Magnetic moments of CaMn2F8 (I422)

The starting structure is that of CaCu2F8 (I422), with Cu replaced by Mn.

VASP relaxed the atoms and the lattice in PBE+U, with PBE PAW potentials (F, Ca_pv, Mn_pv), a 520 eV cutoff, Gaussian smearing of 0.05 eV, U = 3.9 eV on Mn d and 6×6×6 k-points along the computed cell's own vectors. r2SCAN was run once at that geometry, with no U, from the same starting spins. The spins are collinear and spin–orbit coupling is left out, so no moment has an orbital part. An atom's moment is the part within a sphere round it, so the atoms' moments needn't add up to the cell's. In a test, such moments on V to Ni lay typically 0.2 to 0.4 μB from measured ordered moments. In a test, a search of spin orders like the one below ended with antiparallel spins for three in four known antiferromagnets, and with parallel ones for seven in eight ferromagnets.

Computing times, on virtual CPUs of a shared Intel Xeon server
Method | k-points | Work | Runs | Total CPU time
PBE+U (VASP) | 6×6×6 | 1 cell of 11 atoms, relaxed | 7 | 2.2 h
r2SCAN (VASP) | 6×6×6 | 1 cell of 11 atoms, fixed geometry | 1 | 54 min
A total includes any relaxation, mostly from another method's geometry, and further runs for band edges, spin states, other properties or references, whose cells and meshes can differ.

A machine-learned potential finds that the relaxed structure, once disturbed, distorts and gains about 22 meV per atom or more. The PBE+U formation energy is against the pure elements, each relaxed by the same method but with no U on Mn. It includes the fitted corrections of Wang et al. (2021) that the Materials Project uses: −0.462 eV for each F and −1.668 eV for each Mn. In a test on known compounds, such values lay typically 0.05 eV per atom from measured enthalpies, and over 0.18 in one case of ten. It doesn't show whether the crystal is stable against other compounds.

The crystal is tetragonal (I422). Its 11-atom cell in POSCAR format:
CaMn2F8
1.0
-2.7031 2.7031 5.3778
2.7031 -2.7031 5.3778
2.7031 2.7031 -5.3778
F Ca Mn
8 1 2
Direct
0.7014 0.1785 0.1445
0.4431 0.966 0.1445
0.8215 0.2986 0.8555
0.2986 0.4431 0.4771
0.034 0.5569 0.8555
0.5569 0.7014 0.5229
0.1785 0.034 0.4771
0.966 0.8215 0.5229
0 0 0
0.75 0.25 0.5
0.25 0.75 0.5

Spin moments in μB, in the same order of atoms:
PBE+U: −0.01 −0.01 −0.01 0.01 −0.01 0.01 0.01 0.01 0.00 3.84 −3.84
r2SCAN: 0.01 0.01 0.01 −0.01 0.01 −0.01 −0.01 −0.01 0.00 3.75 −3.75

Property | Method and value
Net spin moment of the 11-atom cell | PBE+U gives 0.00 μB, r2SCAN gives 0.00 μB
Formation energy | PBE+U gives −3.134 eV/atom
Volume | PBE+U gives 14.29 Å³ per atom

In PBE+U the state given has antiparallel spins that cancel, and a gap at the computed k-points. Its spins started with sizes of 5 μB on Mn. The crystal was first relaxed from a start with parallel spins, and two other patterns of signs were then tried at that geometry. The lower lay 10 meV per atom of Mn below the first state, so it was relaxed in its turn and is the one given. The first had parallel spins, with a net moment of 8.00 μB for this cell. An order that wasn't tried may lie lower. The relaxation kept the symmetry of the atoms and their starting spins. Any distortions of under 0.02 Å were then averaged out.